Magnetic moments of LaPtMnGe2 (P4/nmm)

The starting structure is that of CePt2Ge2 (P4/nmm), with the Pt on one of its sites replaced by Mn, and Ce replaced by La.

Method
VASP relaxed the atoms and the lattice in PBE, with PBE PAW potentials (Mn_pv, Ge_d, La, Pt), a 520 eV cutoff, Gaussian smearing of 0.1 eV and 6×6×2 k-points along the computed cell's own vectors. The spins are collinear and spin–orbit coupling is left out, so no moment has an orbital part. An atom's moment is the part within a sphere round it, so the atoms' moments needn't add up to the cell's. In a test, such moments on V to Ni lay typically 0.2 to 0.4 μB from measured ordered moments. In a test, a search of spin orders like the one below ended with antiparallel spins for three in four known antiferromagnets, and with parallel ones for seven in eight ferromagnets.

Computing times, on virtual CPUs of a shared Intel Xeon server
Method | k-points | Work | Runs | Total CPU time
PBE (VASP) | 6×6×2 | 1 cell of 20 atoms, relaxed | 10 | 11 h
A total includes any relaxation, mostly from another method's geometry, and further runs for band edges, spin states, other properties or references, whose cells and meshes can differ.

A machine-learned potential finds that the relaxed structure, once disturbed, distorts and gains about 6 meV per atom or more. The PBE formation energy is against the pure elements, each relaxed by the same method, and has no fitted corrections. In a test on known compounds, such values lay typically 0.05 eV per atom from measured enthalpies, and over 0.18 in one case of ten. It doesn't show whether the crystal is stable against other compounds.

Structure
The crystal is tetragonal (P4/nmm). Its 20-atom cell in fractional coordinates:
a, b, c = 4.468, 4.468, 19.481 Å; α, β, γ = 90°, 90°, 90°
Mn 0 0.5 0.3058
Mn 0.5 0 0.1942
Mn 0 0.5 0.8058
Mn 0.5 0 0.6942
Ge 0.5 0.5 0.25
Ge 0.5 0 0.0682
Ge 0 0 0.25
Ge 0 0.5 0.4318
Ge 0.5 0.5 0.75
Ge 0.5 0 0.5682
Ge 0 0 0.75
Ge 0 0.5 0.9318
La 0 0.5 0.1248
La 0.5 0 0.3752
La 0 0.5 0.6248
La 0.5 0 0.8752
Pt 0 0 0
Pt 0.5 0.5 0
Pt 0 0 0.5
Pt 0.5 0.5 0.5

Spin moments in μB, in the same order of atoms:
PBE: 2.85 2.85 −2.85 −2.85 −0.06 −0.05 −0.06 −0.05 0.06 0.05 0.06 0.05 0.00 0.00 0.00 0.00 0.00 0.00 0.00 0.00

Results
Net spin moment of the 20-atom cell: PBE gives 0.00 μB
Formation energy: PBE gives −0.602 eV/atom
Volume: PBE gives 19.45 Å³ per atom

In PBE the state given has antiparallel spins that cancel, and no gap or one of under 0.1 eV. Its spins started with sizes of 4 μB on Mn. The cell was doubled to hold this order. The crystal was first relaxed from a start with parallel spins, and two other patterns of signs were then tried at that geometry. The lower lay 17 meV per atom of Mn below the first state, so it was relaxed in its turn and is the one given. The first had parallel spins, with a net moment of 10.83 μB for this cell. An order that wasn't tried may lie lower. The relaxation kept the symmetry of the atoms and their starting spins. Any distortions of under 0.02 Å were then averaged out.